Relaxed structures: GeSi4C

Films of GeSi4C with (11-20) faces were cut to different thicknesses. Each has the bulk's composition, and bare surfaces. Indices refer to the conventional cell of the ordered crystal (P3m1). The in-plane lattice was held at the bulk's, and all atoms relaxed.

GeSi4C (P3m1), relaxed in PBEsol (GPAW):
{"group": "P3m1", "cell": {"a": 3.606, "c": 9.122}, "sites": [["C", "1a", 0, 0, 0.5806], ["Ge", "1a", 0, 0, 0.8019], ["Si", "1b", "1/3", "2/3", 0.2663], ["Si", "1b", "1/3", "2/3", 0.5234], ["Si", "1c", "2/3", "1/3", 0.1665], ["Si", "1c", "2/3", "1/3", 0.9112]]}

The (11-20) surface of GeSi4C (P3m1), 3.6 Å film, relaxed in PBEsol (GPAW):
12
Lattice="9.1183 0 0 0 6.2466 0 0 0 14.803" pbc="T T F"
Si 0.643 0.686 6.018
Si 6.642 3.087 6.138
Si 7.706 1.21 7.097
Si 4.583 3.448 7.238
C 3.712 5.045 7.231
Ge 1.789 2.14 7.444
Ge 1.789 5.263 7.359
Si 4.583 0.325 7.565
C 3.712 1.922 7.572
Si 7.706 4.334 7.706
Si 6.642 6.21 8.665
Si 0.643 3.81 8.785

The (11-20) surface of GeSi4C (P3m1), 5.4 Å film, relaxed in PBEsol (GPAW):
18
Lattice="9.1183 0 0 0 6.2466 0 0 0 16.6059" pbc="T T F"
Si 0.947 1.351 6.029
Si 6.636 3.257 6.005
Ge 1.698 5.381 6.835
Si 7.774 1.356 6.873
Si 4.516 3.233 7.049
C 3.585 4.886 7.51
Si 4.542 0.101 8.303
Ge 1.825 1.72 8.303
C 3.858 1.91 8.303
Si 7.312 3.671 8.303
Si 0.535 3.876 8.303
Si 6.841 6.013 8.303
C 3.585 4.886 9.096
Si 4.516 3.233 9.557
Si 7.774 1.356 9.733
Ge 1.698 5.381 9.771
Si 0.947 1.351 10.577
Si 6.636 3.257 10.601

The (11-20) surface of GeSi4C (P3m1), 7.2 Å film, relaxed in PBEsol (GPAW):
24
Lattice="9.1183 0 0 0 6.2466 0 0 0 18.4089" pbc="T T F"
Si 0.938 1.315 5.905
Si 6.544 3.24 5.964
Si 7.743 1.374 6.727
Ge 1.824 5.436 6.734
C 3.663 4.988 7.144
Si 4.484 3.31 7.192
Si 7.488 3.895 8.068
Ge 1.77 1.855 8.191
Si 0.724 3.997 8.244
C 3.813 1.951 8.335
Si 6.771 6.153 8.277
Si 4.389 6.211 8.353
Si 6.771 3.03 10.132
Si 4.389 3.088 10.056
C 3.813 5.074 10.073
Si 0.724 0.874 10.164
Ge 1.77 4.978 10.218
Si 7.488 0.771 10.341
Si 4.484 0.187 11.217
C 3.663 1.864 11.265
Ge 1.824 2.313 11.675
Si 7.743 4.498 11.682
Si 6.544 0.117 12.445
Si 0.938 4.439 12.504
